Relaxed structures: Cs2AgInCl6

In Cs2AgInCl6, every Cl atom was replaced by F or Br. Each began in the structure of Cs2AgInCl6, and the atoms and the lattice relaxed within its symmetry.

Cs2AgInBr6 (Fm-3m), held on the lattice of Cs2AgInCl6, relaxed in PBEsol (VASP):
{"group": "Fm-3m", "cell": {"a": 10.381}, "sites": [["Ag", "4b", 0, 0, 0.5], ["Br", "24e", 0, 0, 0.2495], ["Cs", "8c", 0.25, 0.25, 0.25], ["In", "4a", 0, 0, 0]]}
